Computed properties of MgGeN2 (P3m1)

The starting structure is that of AlN (P6_3mc), with Al replaced by equal parts of Mg and Ge in one ordered arrangement.

GPAW relaxed the cell in PBE, with GPAW's PBE PAW data sets, plane waves to 850 eV, Gaussian smearing of 0.02 eV. That geometry also served for the hybrid HSE06 (VASP). A copy was also relaxed with the machine-learned potential PET-OMat-S.

Computing times, on virtual CPUs of a shared server
Method | k-points | One run
PBE (GPAW) | 11×11×6 | 61 s on 2 CPUs
r2SCAN+D3(BJ) (VASP) | 11×11×6 | not given
HSE06 (VASP) | 6×6×3 | not given
PET-OMat-S | n/a | under 1 s on 1 CPU
One run is the wall time to compute the 4-atom cell from scratch, at fixed geometry with those k-points, plus any analysis of its bands, orbitals and charges, which differs between methods.

data_MgGeN2
_symmetry_space_group_name_H-M 'P3m1'
_symmetry_Int_Tables_number 156
_cell_length_a 3.245
_cell_length_b 3.245
_cell_length_c 5.418
_cell_angle_alpha 90
_cell_angle_beta 90
_cell_angle_gamma 120
loop_
_atom_site_label
_atom_site_fract_x
_atom_site_fract_y
_atom_site_fract_z
N1 0.3333 0.6667 0.8571
N2 0 0 0.3879
Mg1 0 0 0.9875
Ge1 0.3333 0.6667 0.5275

Property | PBE | HSE06 | PET-OMat-S
Band gap (eV) | 0.05 | 1.21 | n/a
Formation energy (eV/atom) | −0.340 | n/a | −0.428
Volume per atom (Å³) | 12.35 | n/a | 12.33
Bulk modulus (GPa) | n/a | n/a | 126

The PBE gap is so narrow that the bands may be crossed or inverted. r2SCAN+D3(BJ) in the program VASP disagrees on the formation energy, giving −0.595 eV/atom. G0W0@PBE in the program VASP has no result, as it needs a gap in the underlying bands, and they have none. G0W0@PBE in the program ABINIT has no result, as it failed a test of convergence.

A sample of this composition has been made, with a cell that fits Pna21 (quoted by Råsander et al., 2017).

At 0 K, PBE finds no imaginary vibration at the zone centre.